Relaxed structures: Ti3C2Si

Shear strain was applied to Ti3C2Si between [11-20] and [0001]. The strain is the decrease of the right angle between them, in hundredths of a radian. Only the atoms relaxed in the strained cells.

Ti3C2Si (P63/mmc), +0.75% shear strain between [11-20] and [0001], relaxed in r2SCAN:
{"group": "C2/c", "cell": {"a": 3.067, "b": 5.312, "c": 17.685, "beta": 90.43}, "sites": [["C", "8f", 0.0009, 0.3333, 0.0725], ["Si", "4e", 0, 0.0001, 0.75], ["Ti", "4a", 0, 0, 0], ["Ti", "8f", 0.0023, 0.3333, 0.635]]}

Ti3C2Si (P63/mmc), +0.75% shear strain between [11-20] and [0001], relaxed in PBEsol:
{"group": "C2/c", "cell": {"a": 3.042, "b": 5.27, "c": 17.583, "beta": 90.43}, "sites": [["C", "8f", 0.0009, 0.3333, 0.0722], ["Si", "4e", 0, 0.0001, 0.75], ["Ti", "4a", 0, 0, 0], ["Ti", "8f", 0.0024, 0.3333, 0.6348]]}

Ti3C2Si (P63/mmc), +1.5% shear strain between [11-20] and [0001], relaxed in r2SCAN:
{"group": "C2/c", "cell": {"a": 3.067, "b": 5.312, "c": 17.685, "beta": 90.86}, "sites": [["C", "8f", 0.0017, 0.3333, 0.0725], ["Si", "4e", 0, 0.0003, 0.75], ["Ti", "4a", 0, 0, 0], ["Ti", "8f", 0.0047, 0.3333, 0.6349]]}

Ti3C2Si (P63/mmc), +1.5% shear strain between [11-20] and [0001], relaxed in PBEsol:
{"group": "C2/c", "cell": {"a": 3.042, "b": 5.27, "c": 17.583, "beta": 90.86}, "sites": [["C", "8f", 0.0019, 0.3333, 0.0721], ["Si", "4e", 0, 0.0004, 0.75], ["Ti", "4a", 0, 0, 0], ["Ti", "8f", 0.0048, 0.3333, 0.6348]]}

Ti3C2Si (P63/mmc), +2.25% shear strain between [11-20] and [0001], relaxed in r2SCAN:
{"group": "C2/c", "cell": {"a": 3.067, "b": 5.312, "c": 17.686, "beta": 91.29}, "sites": [["C", "8f", 0.0026, 0.3333, 0.0725], ["Si", "4e", 0, 0.0007, 0.75], ["Ti", "4a", 0, 0, 0], ["Ti", "8f", 0.007, 0.3334, 0.6349]]}

Ti3C2Si (P63/mmc), +2.25% shear strain between [11-20] and [0001], relaxed in PBEsol:
{"group": "C2/c", "cell": {"a": 3.043, "b": 5.27, "c": 17.584, "beta": 91.29}, "sites": [["C", "8f", 0.0028, 0.3333, 0.0721], ["Si", "4e", 0, 0.0008, 0.75], ["Ti", "4a", 0, 0, 0], ["Ti", "8f", 0.0072, 0.3334, 0.6348]]}
